Relaxed structures: BaWO4

In BaWO4, a fraction x of the Ba atoms was replaced by Sr. Every composition used one cell of 12 atoms with 2 of these sites, and the atoms and the lattice relaxed.

BaWO4 (I41/a), relaxed in TM (VASP):
{"group": "I4_1/a", "origin": 2, "cell": {"a": 5.622, "c": 12.624}, "sites": [["Ba", "4a", 0, 0.25, 0.125], ["O", "16f", 0.1286, 0.0182, 0.7049], ["W", "4b", 0, 0.25, 0.625]]}

BaSrW2O8 (I-4), relaxed in r2SCAN+rVV10 (our DFT code):
{"group": "I-4", "cell": {"a": 5.517, "c": 12.198}, "sites": [["Ba", "2a", 0, 0, 0], ["O", "8g", 0.1262, 0.7649, 0.5828], ["O", "8g", 0.1454, 0.2713, 0.1703], ["Sr", "2d", 0, 0.5, 0.75], ["W", "2b", 0, 0, 0.5], ["W", "2c", 0, 0.5, 0.25]]}

BaSrW2O8 (I-4), relaxed in TM (VASP):
{"group": "I-4", "cell": {"a": 5.53, "c": 12.254}, "sites": [["Ba", "2a", 0, 0, 0], ["O", "8g", 0.1272, 0.7635, 0.5833], ["O", "8g", 0.1459, 0.2698, 0.1698], ["Sr", "2d", 0, 0.5, 0.75], ["W", "2b", 0, 0, 0.5], ["W", "2c", 0, 0.5, 0.25]]}

SrWO4 (I41/a), relaxed in LDA (VASP):
{"group": "I4_1/a", "origin": 2, "cell": {"a": 5.356, "c": 11.575}, "sites": [["O", "16f", 0.1519, 0.0161, 0.7107], ["Sr", "4a", 0, 0.25, 0.125], ["W", "4b", 0, 0.25, 0.625]]}

SrWO4 (I41/a), relaxed in TM (VASP):
{"group": "I4_1/a", "origin": 2, "cell": {"a": 5.424, "c": 11.906}, "sites": [["O", "16f", 0.1444, 0.486, 0.7087], ["Sr", "4a", 0, 0.25, 0.125], ["W", "4b", 0, 0.25, 0.625]]}
